Relaxed structures: Y2CoNi4Si3

Hydrostatic pressure was applied to Y2CoNi4Si3. The atoms and the lattice relaxed at each pressure.

Y2CoNi4Si3 (P-4m2), at 2 GPa, spin-polarized, relaxed in PBEsol (VASP):
{"group": "P-4m2", "cell": {"a": 3.876, "c": 9.442}, "sites": [["Co", "1a", 0, 0, 0], ["Ni", "1c", 0.5, 0.5, 0.5], ["Ni", "1d", 0, 0, 0.5], ["Ni", "2g", 0, 0.5, 0.8698], ["Si", "1b", 0.5, 0.5, 0], ["Si", "2g", 0, 0.5, 0.6292], ["Y", "2g", 0, 0.5, 0.2476]]}

Y2CoNi4Si3 (P-4m2), at 2 GPa, spin-polarized, relaxed in r2SCAN (VASP):
{"group": "P-4m2", "cell": {"a": 3.917, "c": 9.454}, "sites": [["Co", "1a", 0, 0, 0], ["Ni", "1c", 0.5, 0.5, 0.5], ["Ni", "1d", 0, 0, 0.5], ["Ni", "2g", 0, 0.5, 0.8715], ["Si", "1b", 0.5, 0.5, 0], ["Si", "2g", 0, 0.5, 0.6293], ["Y", "2g", 0, 0.5, 0.2484]]}

Y2CoNi4Si3 (P-4m2), at 4 GPa, spin-polarized, relaxed in PBEsol (VASP):
{"group": "P-4m2", "cell": {"a": 3.857, "c": 9.416}, "sites": [["Co", "1a", 0, 0, 0], ["Ni", "1c", 0.5, 0.5, 0.5], ["Ni", "1d", 0, 0, 0.5], ["Ni", "2g", 0, 0.5, 0.8694], ["Si", "1b", 0.5, 0.5, 0], ["Si", "2g", 0, 0.5, 0.6293], ["Y", "2g", 0, 0.5, 0.2475]]}

Y2CoNi4Si3 (P-4m2), at 4 GPa, spin-polarized, relaxed in r2SCAN (VASP):
{"group": "P-4m2", "cell": {"a": 3.899, "c": 9.42}, "sites": [["Co", "1a", 0, 0, 0], ["Ni", "1c", 0.5, 0.5, 0.5], ["Ni", "1d", 0, 0, 0.5], ["Ni", "2g", 0, 0.5, 0.8713], ["Si", "1b", 0.5, 0.5, 0], ["Si", "2g", 0, 0.5, 0.6295], ["Y", "2g", 0, 0.5, 0.2484]]}

Y2CoNi4Si3 (P-4m2), at 6 GPa, spin-polarized, relaxed in PBEsol (VASP):
{"group": "P-4m2", "cell": {"a": 3.84, "c": 9.392}, "sites": [["Co", "1a", 0, 0, 0], ["Ni", "1c", 0.5, 0.5, 0.5], ["Ni", "1d", 0, 0, 0.5], ["Ni", "2g", 0, 0.5, 0.869], ["Si", "1b", 0.5, 0.5, 0], ["Si", "2g", 0, 0.5, 0.6295], ["Y", "2g", 0, 0.5, 0.2474]]}

Y2CoNi4Si3 (P-4m2), at 6 GPa, spin-polarized, relaxed in r2SCAN (VASP):
{"group": "P-4m2", "cell": {"a": 3.883, "c": 9.387}, "sites": [["Co", "1a", 0, 0, 0], ["Ni", "1c", 0.5, 0.5, 0.5], ["Ni", "1d", 0, 0, 0.5], ["Ni", "2g", 0, 0.5, 0.8711], ["Si", "1b", 0.5, 0.5, 0], ["Si", "2g", 0, 0.5, 0.6296], ["Y", "2g", 0, 0.5, 0.2483]]}
